Relaxed structures: PtSi

Biaxial strain was applied to PtSi in the (001) plane. Positive strain is tensile. The atoms and the rest of the lattice relaxed, so that the only stress is the imposed one.

PtSi (Pnma), +1.2% biaxial strain in the (001) plane, relaxed in PBE (GPAW):
{"group": "Pnma", "cell": {"a": 5.731, "b": 3.678, "c": 5.93}, "sites": [["Pt", "4c", 0.0069, 0.75, 0.1935], ["Si", "4c", 0.1784, 0.25, 0.415]]}

PtSi (Pnma), +2.4% biaxial strain in the (001) plane, relaxed in PBE (GPAW):
{"group": "Pnma", "cell": {"a": 5.798, "b": 3.721, "c": 5.867}, "sites": [["Pt", "4c", 0.0099, 0.75, 0.1937], ["Si", "4c", 0.1777, 0.25, 0.4133]]}

PtSi (Pnma), +2.4% biaxial strain in the (001) plane, other dimensions held, relaxed in PBE (GPAW):
{"group": "Pnma", "cell": {"a": 5.798, "b": 3.721, "c": 5.995}, "sites": [["Pt", "4c", 0.0121, 0.75, 0.1948], ["Si", "4c", 0.1793, 0.25, 0.4152]]}
